Crystal record: Ta8W (I4/mmm)

The starting structure is a calculated one from the Alexandria database (agm003300220).

How was it computed?
Our DFT code relaxed the cell in r2SCAN, with our DFT code's soft PAW datasets, plane waves to 500 eV, Gaussian smearing of 0.1 eV. That geometry also served for the hybrid HSE06 (our DFT code). A copy was also relaxed with PBEsol (our DFT code).

Computing times, on virtual CPUs of a shared AMD EPYC server
Method | k-points | One run
r2SCAN (our DFT code) | 10×10×10 | 1.8 min on 1 CPU
r2SCAN (VASP) | 10×10×10 | not given
PBEsol (our DFT code) | 10×10×10 | 68 s on 1 CPU
mBEEF (VASP) | 10×10×10 | not given
r2SCAN+SOC (our DFT code) | 10×10×10 | 71 s on 6 CPUs
HSE06 (our DFT code) | 10×10×10 | 73 s on 16 CPUs
One run is the wall time to compute the 9-atom cell from scratch, at fixed geometry with those k-points, plus any analysis of its bands, orbitals and charges, which differs between methods.

HSE06 tends to make a metal's bands too wide and its moments too large, so a GGA is often nearer to measurement. The density of states is a broadened average over interpolated bands, and can be 20% or more from the value at the Fermi level itself.

Where are the atoms?
The crystal is tetragonal (I4/mmm). Its primitive cell in POSCAR format:
Ta8W
1.0
0 0 -3.2778
4.9401 -4.9401 1.6389
-4.9401 -4.9401 1.6389
Ta W
8 1
Direct
0.6631 0 0.3262
0.3369 0 0.6738
0.6631 0.3262 0
0.3369 0.6738 0
0 0.3346 0.6654
0 0.6654 0.3346
0.6654 0.6654 0.6654
0.3346 0.3346 0.3346
0 0 0

What does the calculation predict?
Property | Method and value
Formation energy (eV/atom) | r2SCAN gives −0.017, PBEsol gives −0.016
Volume per atom (Å³) | r2SCAN gives 17.78, PBEsol gives 17.42
Bulk modulus (GPa) | PBEsol gives 218
Density of states at E_F (states/eV per atom) | r2SCAN gives 1.14, HSE06 gives 0.94, PBEsol gives 1.18
Shear modulus (GPa) | PBEsol gives 79
Debye temperature from elasticity (K) | PBEsol gives 276

It has no band gap in r2SCAN, and the states at the Fermi level are mainly Ta d. It has none in HSE06 either. The machine-learned potential PET-OMAD-S disagrees on the shear modulus, giving 30 GPa.

What is known of its stability?
At 0 K, PBEsol finds no imaginary vibration at the zone centre.